Crystal record: CoVTe4 (P-6m2)

CoVTe4 was built from CrVTe4 (P-6m2; itself made from WSe2 by substitution) by replacing Cr by Co.

rev-vdW-DF2: plane-wave DFT (VASP), gave the structure
r2SCAN+rVV10: meta-GGA DFT (VASP), at the rev-vdW-DF2 geometry
LDA: plane-wave DFT (GPAW), at the rev-vdW-DF2 geometry

Computing times, on virtual CPUs of a shared server
Method | k-points | One run
rev-vdW-DF2 (VASP) | 12×12×3 | not given
LDA (GPAW) | 12×12×3 | 6.8 min on 2 CPUs
r2SCAN+rVV10 (VASP) | 12×12×3 | not given
One run is the wall time to compute the 6-atom cell from scratch, at fixed geometry with those k-points, plus any analysis of its bands, orbitals and charges, which differs between methods.

The density of states is a broadened average over interpolated bands, and can be 20% or more from the value at the Fermi level itself. The spins were started parallel, and another order may lie lower.

Property | Method and value
Formation energy (eV/atom) | rev-vdW-DF2 gives −0.187
Spin moment per atom (μB) | rev-vdW-DF2 gives 0.12, r2SCAN+rVV10 gives 0.17, LDA gives 0.11
Volume per atom (Å³) | rev-vdW-DF2 gives 24.17
Density of states at E_F (states/eV per atom) | rev-vdW-DF2 gives 0.66, r2SCAN+rVV10 gives 0.49, LDA gives 0.74

It has no band gap in rev-vdW-DF2, and the states at the Fermi level are mainly Co d and V d. Local-orbital LDA in the program CP2K has no result, as it didn't converge within the allowed steps.

The crystal is hexagonal, P-6m2 (No. 187), with a = 3.609 Å, c = 12.858 Å. Its sites are V 1c (1/3, 2/3, 0); Co 1f (2/3, 1/3, 1/2); Te 2h (1/3, 2/3, 0.3841), 2i (2/3, 1/3, 0.1340).